Computed properties of BaSc2TiO6 (R32)

BaSc2TiO6 was derived from BaSc2ZrO6 (R32; itself made from LaAlO3 by substitution) by replacing Zr by Ti.

How was it computed?
The geometry is from PBE (Quantum ESPRESSO, 60 Ry cutoff) under symmetry constraints. Single-point runs followed with the hybrid HSEsol (our DFT code). Values from PBE+U+D3(BJ)-ATM (our DFT code; an effective U of 3 eV on Ti d (orthogonalised atomic orbitals)) follow a separate relaxation.

Computing times, on virtual CPUs of a shared Intel Xeon (Granite Rapids) server
Method | k-points | One run
PBE (Quantum ESPRESSO) | 6×6×6 | not given
PBE+U+D3(BJ)-ATM (our DFT code) | 6×6×6 | 28 s on 1 CPU
r2SCAN (our DFT code) | 6×6×6 | 48 s on 1 CPU
HSEsol (our DFT code) | 3×3×3 | 61 s on 1 CPU
One run is the wall time to compute the 10-atom cell from scratch, at fixed geometry with those k-points, plus any analysis of its bands, orbitals and charges, which differs between methods.

A machine-learned potential finds that this structure, once disturbed, distorts and gains at least 143 meV per atom.

Where are the atoms?
The crystal is trigonal (R32). Its primitive cell in extended XYZ format, in Å:
10
Lattice="2.8283 1.6329 4.8911 -2.8283 1.6329 4.8911 0 -3.2658 4.8911" pbc="T T T"
O 1.91 0.042 4.891
O -0.919 -1.674 4.891
O -0.991 1.633 4.891
O 1.27 2.2 7.337
O -2.541 0 7.337
O 1.27 -2.2 7.337
Sc 0 0 11.113
Sc 0 0 3.561
Ti 0 0 0
Ba 0 0 7.337

What is known of its stability?
At 0 K, PBE+U+D3(BJ)-ATM finds it unstable, with imaginary vibration at the zone centre (down to 272i cm⁻¹).

What does the calculation predict?
Method | Band gap (eV) | Formation energy (eV/atom) | Volume per atom (Å³) | Harmonic-mean electron mass (m_e)
PBE | 2.11 | −3.038 | 13.55 | n/a
HSEsol | 3.35 | n/a | n/a | n/a
PBE+U+D3(BJ)-ATM | 2.22 | n/a | 13.19 | 1.068

In PBE the gap is indirect; the valence edge is mainly O p; the conduction edge is mainly Ti d.